Relaxed structures: SrBi2O4

In SrBi2O4, every Bi atom was replaced by Sc or In. Each began in the structure of SrBi2O4, and the atoms and the lattice relaxed within its symmetry.

SrSc2O4 (C2/m), relaxed in r2SCAN+D3(BJ) (VASP):
{"group": "C2/m", "cell": {"a": 19.969, "b": 3.469, "c": 5.674, "beta": 90.28}, "sites": [["O", "4i", 0.0391, 0.5, 0.7854], ["O", "4i", 0.1, 0, 0.0701], ["O", "4i", 0.1261, 0.5, 0.4521], ["O", "4i", 0.207, 0, 0.7679], ["Sc", "4i", 0.0599, 0.5, 0.1698], ["Sc", "4i", 0.1094, 0, 0.7041], ["Sr", "4i", 0.2104, 0, 0.2524]]}

SrSc2O4 (C2/m), relaxed in rev-vdW-DF2 (VASP):
{"group": "C2/m", "cell": {"a": 19.993, "b": 3.479, "c": 5.697, "beta": 90.23}, "sites": [["O", "4i", 0.0392, 0.5, 0.7858], ["O", "4i", 0.1, 0, 0.07], ["O", "4i", 0.1261, 0.5, 0.4518], ["O", "4i", 0.207, 0, 0.7678], ["Sc", "4i", 0.0598, 0.5, 0.17], ["Sc", "4i", 0.1094, 0, 0.7048], ["Sr", "4i", 0.2103, 0, 0.2524]]}

SrIn2O4 (C2/m), relaxed in r2SCAN+D3(BJ) (VASP):
{"group": "C2/m", "cell": {"a": 4.593, "b": 4.593, "c": 9.381, "beta": 104.16}, "sites": [["In", "4i", 0.1789, 0, 0.8578], ["O", "4i", 0.0705, 0, 0.6412], ["O", "4i", 0.2018, 0.5, 0.9036], ["Sr", "2d", 0, 0.5, 0.5]]}

SrIn2O4 (started in C2/m), relaxed in rev-vdW-DF2 (VASP) (doubtful: it relaxed to a cell whose proportions differ from the given one's by over 8%):
{"group": "I4/mmm", "cell": {"a": 3.28, "c": 18.227}, "sites": [["In", "4e", 0, 0, 0.1788], ["O", "4e", 0, 0, 0.0699], ["O", "4e", 0, 0, 0.2984], ["Sr", "2b", 0, 0, 0.5]]}

SrIn2O4 (C2/m), held on the lattice of SrBi2O4, relaxed in r2SCAN+D3(BJ) (VASP):
{"group": "C2/m", "cell": {"a": 6.005, "b": 4.337, "c": 9.902, "beta": 104.07}, "sites": [["In", "4i", 0.2197, 0, 0.1405], ["O", "4i", 0.1609, 0, 0.9103], ["O", "4i", 0.1939, 0.5, 0.6478], ["Sr", "2c", 0, 0, 0.5]]}

SrIn2O4 (C2/m), held on the lattice of SrBi2O4, relaxed in rev-vdW-DF2 (VASP):
{"group": "C2/m", "cell": {"a": 6.074, "b": 4.367, "c": 9.904, "beta": 103.93}, "sites": [["In", "4i", 0.2185, 0, 0.1413], ["O", "4i", 0.1603, 0, 0.9096], ["O", "4i", 0.1948, 0.5, 0.6454], ["Sr", "2c", 0, 0, 0.5]]}
